Relaxed structures: FeGa3

In FeGa3, one Ga atom in 24 (3-fold site) was replaced by In or Hg. All runs used one cell of 32 atoms, in which the atoms and the lattice relaxed.

FeGa3 (P42/mnm), relaxed in r2SCAN+rVV10:
{"group": "P4_2/mnm", "cell": {"a": 6.167, "c": 6.466}, "sites": [["Fe", "4f", 0.1568, 0.1568, 0], ["Ga", "4c", 0, 0.5, 0], ["Ga", "8j", 0.1552, 0.8448, 0.2367]]}

In substituting for Ga (3-fold site) in FeGa3 (P42/mnm), 1 in 24, relaxed in r2SCAN:
32
Lattice="-6.1929 6.1929 0 -6.2087 -6.2087 -0.055 6.2294 0.0365 6.5829" pbc="T T T"
Fe -0.996 -0.996 -0.004
Ga -3.111 -0.022 0
Fe -5.224 0.969 -0.008
Ga -6.215 3.081 0
Ga -5.242 -0.971 1.527
Ga -7.164 0.951 1.527
Ga -0.963 0.968 1.531
Ga -5.225 5.23 1.531
In -4.041 -4.041 1.609
Ga -8.315 -2.122 1.698
Ga -4.038 2.155 1.707
Ga -2.074 -2.074 1.788
Fe -2.078 -4.053 3.289
Fe -4.053 -2.078 3.289
Ga -3.084 0.033 3.269
Ga 3.158 0.013 3.347
Fe -2.097 2.146 3.274
Ga -6.16 3.109 3.269
Ga 0.013 3.158 3.347
Fe -4.047 4.096 3.274
Ga -2.114 -2.114 4.814
Ga -4.053 2.14 4.779
Ga 2.171 2.171 4.859
Ga -2.131 4.062 4.86
Ga -0.962 -5.241 4.972
Ga -5.241 -0.962 4.972
Ga 0.99 -0.933 5.009
Ga -0.933 0.99 5.009
Fe -5.247 0.946 6.447
Ga -0.031 -3.091 6.488
Fe -0.945 -0.945 6.541
Ga -3.091 -0.031 6.488

In substituting for Ga (3-fold site) in FeGa3 (P42/mnm), 1 in 24, relaxed in PBEsol:
32
Lattice="-6.1823 6.1823 0 -6.1982 -6.1982 -0.0528 6.2179 0.0355 6.544" pbc="T T T"
Fe -0.985 -0.985 -0.003
Ga -3.106 -0.022 0.001
Fe -5.224 0.959 -0.007
Ga -6.204 3.077 0.001
Ga -5.229 -0.974 1.526
Ga -7.156 0.954 1.526
Ga -0.966 0.972 1.528
Ga -5.21 5.216 1.528
In -4.038 -4.038 1.598
Ga -8.297 -2.115 1.685
Ga -4.036 2.146 1.692
Ga -2.068 -2.068 1.771
Ga -3.081 0.031 3.25
Ga -6.151 3.101 3.25
Fe -2.085 -4.038 3.27
Fe -4.038 -2.085 3.27
Ga 3.146 0.013 3.323
Fe -2.103 2.149 3.255
Ga 0.013 3.146 3.323
Fe -4.033 4.08 3.255
Ga -2.104 -2.104 4.791
Ga -4.052 2.13 4.756
Ga 2.163 2.163 4.838
Ga -2.123 4.059 4.837
Ga -0.966 -5.229 4.939
Ga -5.229 -0.966 4.939
Ga 0.992 -0.937 4.975
Ga -0.937 0.992 4.975
Fe -5.246 0.937 6.412
Ga -0.029 -3.086 6.453
Fe -0.936 -0.936 6.505
Ga -3.086 -0.029 6.453

In substituting for Ga (3-fold site) in FeGa3 (P42/mnm), 1 in 24, relaxed in r2SCAN+rVV10:
32
Lattice="-6.1751 6.1751 0 -6.1909 -6.1909 -0.0549 6.2116 0.0366 6.5521" pbc="T T T"
Fe -0.991 -0.991 -0.004
Ga -3.103 -0.022 0.001
Fe -5.211 0.964 -0.008
Ga -6.197 3.072 0.001
Ga -5.227 -0.969 1.522
Ga -7.144 0.948 1.522
Ga -0.96 0.966 1.526
Ga -5.209 5.215 1.526
In -4.027 -4.027 1.597
Ga -8.291 -2.115 1.689
Ga -4.026 2.149 1.696
Ga -2.066 -2.066 1.78
Fe -2.074 -4.04 3.273
Fe -4.04 -2.074 3.273
Ga -3.077 0.033 3.253
Ga 3.147 0.013 3.33
Fe -2.093 2.142 3.258
Ga -6.142 3.098 3.253
Ga 0.013 3.147 3.33
Fe -4.033 4.082 3.258
Ga -2.107 -2.107 4.794
Ga -4.042 2.133 4.758
Ga 2.165 2.165 4.838
Ga -2.125 4.05 4.84
Ga -0.96 -5.227 4.947
Ga -5.227 -0.96 4.947
Ga 0.987 -0.931 4.984
Ga -0.931 0.987 4.984
Fe -5.233 0.942 6.416
Ga -0.032 -3.083 6.457
Fe -0.941 -0.941 6.51
Ga -3.083 -0.032 6.457

In substituting for Ga (3-fold site) in FeGa3 (P42/mnm), 1 in 24, relaxed in HSE06:
32
Lattice="-6.198 6.198 0 -6.2116 -6.2116 -0.0518 6.232 0.0339 6.5422" pbc="T T T"
Fe -0.991 -0.991 -0.004
Ga -3.112 -0.021 -0.001
Fe -5.232 0.966 -0.009
Ga -6.219 3.086 -0.001
Ga -5.249 -0.964 1.525
Ga -7.162 0.949 1.525
Ga -0.959 0.964 1.529
Ga -5.234 5.239 1.529
In -4.036 -4.036 1.596
Ga -8.326 -2.128 1.687
Ga -4.037 2.161 1.691
Ga -2.08 -2.08 1.771
Ga -3.09 0.033 3.25
Ga -6.165 3.108 3.25
Fe -2.084 -4.053 3.27
Fe -4.053 -2.084 3.27
Ga 3.154 0.012 3.318
Fe -2.105 2.149 3.255
Ga 0.012 3.154 3.318
Fe -4.049 4.093 3.255
Ga -2.12 -2.12 4.791
Ga -4.053 2.145 4.758
Ga 2.175 2.175 4.833
Ga -2.138 4.06 4.835
Ga -0.957 -5.247 4.94
Ga -5.247 -0.957 4.94
Ga 0.983 -0.933 4.975
Ga -0.933 0.983 4.975
Fe -5.253 0.946 6.414
Ga -0.033 -3.093 6.455
Fe -0.945 -0.945 6.504
Ga -3.093 -0.033 6.455

Hg substituting for Ga (3-fold site) in FeGa3 (P42/mnm), 1 in 24, spin-polarized, relaxed in r2SCAN (doubtful):
32
Lattice="-6.1659 6.1659 0 -6.2342 -6.2342 -0.075 6.239 0.0731 6.6333" pbc="T T T"
Fe -7.177 -1.011 -0.03
Ga -3.117 -0.043 -0.005
Fe -5.228 0.938 0.02
Ga -6.208 3.049 -0.005
Hg -3.999 -3.999 1.45
Ga -0.957 0.965 1.517
Ga -5.201 5.209 1.517
Ga -5.23 -1.002 1.554
Ga -7.168 0.936 1.554
Ga -8.315 -2.149 1.715
Ga -4.017 2.148 1.727
Ga -2.091 -2.091 1.752
Fe -2.129 -3.996 3.329
Ga 0.015 -3.049 3.273
Fe -3.996 -2.129 3.329
Ga -3.049 0.015 3.273
Fe -2.067 2.132 3.288
Fe -4.034 4.099 3.288
Ga 3.12 0.065 3.374
Ga 0.065 3.12 3.374
Ga -4.048 2.118 4.776
Ga -2.107 -2.107 4.911
Ga 2.171 2.171 4.92
Ga -2.114 4.052 4.868
Ga -0.998 -5.221 4.988
Ga -5.221 -0.998 4.988
Ga 0.991 -0.935 5.057
Ga -0.935 0.991 5.057
Fe -5.26 0.906 6.429
Ga -0.012 -3.09 6.562
Ga -3.09 -0.012 6.562
Fe -0.937 5.229 6.595

Hg substituting for Ga (3-fold site) in FeGa3 (P42/mnm), 1 in 24, spin-polarized, relaxed in PBEsol:
32
Lattice="-6.1529 6.1529 0 -6.2083 -6.2083 -0.0696 6.2169 0.064 6.5724" pbc="T T T"
Fe -7.141 -0.988 -0.021
Ga -3.107 -0.04 -0.008
Fe -5.221 0.932 0.016
Ga -6.192 3.046 -0.008
Hg -4.004 -4.004 1.469
Ga -0.964 0.962 1.509
Ga -5.191 5.189 1.509
Ga -5.206 -0.987 1.556
Ga -7.14 0.947 1.556
Ga -8.282 -2.129 1.698
Ga -2.085 -2.085 1.728
Ga -4.018 2.135 1.7
Fe -2.122 -3.978 3.298
Ga 0.014 -3.046 3.25
Fe -3.978 -2.122 3.298
Ga -3.046 0.014 3.25
Ga 3.109 0.064 3.327
Fe -2.075 2.135 3.26
Ga 0.064 3.109 3.327
Fe -4.017 4.078 3.26
Ga -4.046 2.107 4.746
Ga -2.103 4.05 4.835
Ga -0.995 -5.208 4.932
Ga -2.085 -2.085 4.859
Ga -5.208 -0.995 4.932
Ga 2.156 2.156 4.876
Ga 0.993 -0.934 5.008
Ga -0.934 0.993 5.008
Fe -5.26 0.893 6.377
Ga -0.004 -3.081 6.515
Ga -3.081 -0.004 6.515
Fe -0.931 5.222 6.539

Hg substituting for Ga (3-fold site) in FeGa3 (P42/mnm), 1 in 24, spin-polarized, relaxed in r2SCAN+rVV10 (doubtful):
32
Lattice="-6.146 6.146 0 -6.2142 -6.2142 -0.0737 6.2185 0.0725 6.5989" pbc="T T T"
Fe -7.152 -1.006 -0.027
Ga -3.108 -0.043 -0.004
Fe -5.214 0.932 0.021
Ga -6.19 3.038 -0.004
Hg -3.982 -3.982 1.436
Ga -0.953 0.961 1.511
Ga -5.185 5.193 1.511
Ga -5.214 -1 1.551
Ga -7.146 0.932 1.551
Ga -8.287 -2.141 1.706
Ga -2.083 -2.083 1.741
Ga -4.005 2.141 1.715
Fe -2.125 -3.981 3.312
Ga 0.015 -3.041 3.257
Fe -3.981 -2.125 3.312
Ga -3.041 0.015 3.257
Fe -2.062 2.127 3.271
Fe -4.019 4.084 3.271
Ga 3.105 0.067 3.353
Ga 0.067 3.105 3.353
Ga -4.035 2.111 4.754
Ga -2.106 4.04 4.845
Ga -2.1 -2.1 4.889
Ga 2.163 2.163 4.899
Ga -0.996 -5.207 4.959
Ga -5.207 -0.996 4.959
Ga 0.988 -0.931 5.031
Ga -0.931 0.988 5.031
Fe -5.245 0.901 6.396
Ga -0.013 -3.08 6.53
Ga -3.08 -0.013 6.53
Fe -0.932 5.214 6.56
